Relaxed structures: PdZnAl4

Films of PdZnAl4 with (100) faces were cut to different thicknesses. Each has the bulk's composition, and bare surfaces. The in-plane lattice was held at the bulk's, and all atoms relaxed.

The (100) surface of PdZnAl4 (I422), 6.2 Å film, relaxed in PBE (GPAW):
12
Lattice="5.021 0 0 0 6.237 0 0 0 18.0143" pbc="T T F"
Al 0.959 0.971 6.617
Al 4.062 5.266 6.617
Zn 2.51 3.118 7.007
Pd 0 3.118 7.592
Al 3.672 1.059 8.409
Al 1.349 5.178 8.409
Al 1.161 2.059 9.605
Al 3.86 4.178 9.605
Pd 2.51 0 10.422
Zn 0 0 11.008
Al 3.47 2.147 11.397
Al 1.551 4.09 11.397

The (100) surface of PdZnAl4 (I422), 9.3 Å film, relaxed in PBE (GPAW):
18
Lattice="5.021 0 0 0 6.237 0 0 0 21.1234" pbc="T T F"
Al 1.016 0.925 6.936
Al 4.005 5.312 6.936
Zn 2.51 3.118 6.978
Pd 0 3.118 7.599
Al 3.633 1.179 8.511
Al 1.388 5.058 8.511
Al 1.261 2.177 9.635
Al 3.76 4.06 9.635
Zn 0 0 10.562
Pd 2.51 0 10.562
Al 3.76 2.177 11.489
Al 1.261 4.06 11.489
Al 1.388 1.179 12.612
Al 3.633 5.058 12.612
Pd 0 3.118 13.524
Zn 2.51 3.118 14.145
Al 4.005 0.925 14.188
Al 1.016 5.312 14.188

The (100) surface of PdZnAl4 (I422), 12.4 Å film, relaxed in PBE (GPAW):
24
Lattice="5.021 0 0 0 6.237 0 0 0 24.2325" pbc="T T F"
Al 1.004 0.919 6.804
Al 4.017 5.318 6.804
Zn 2.51 3.118 6.95
Pd 0 3.118 7.536
Al 3.651 1.145 8.496
Al 1.37 5.092 8.496
Al 1.281 2.202 9.583
Al 3.74 4.035 9.583
Zn 0 0 10.544
Pd 2.51 0 10.601
Al 3.769 2.164 11.501
Al 1.252 4.073 11.501
Al 1.259 0.955 12.732
Al 3.762 5.282 12.732
Pd 0 3.118 13.631
Zn 2.51 3.118 13.688
Al 3.791 0.917 14.649
Al 1.23 5.32 14.649
Al 1.141 1.974 15.736
Al 3.88 4.263 15.736
Pd 2.51 0 16.696
Zn 0 0 17.283
Al 3.515 2.2 17.428
Al 1.506 4.037 17.428
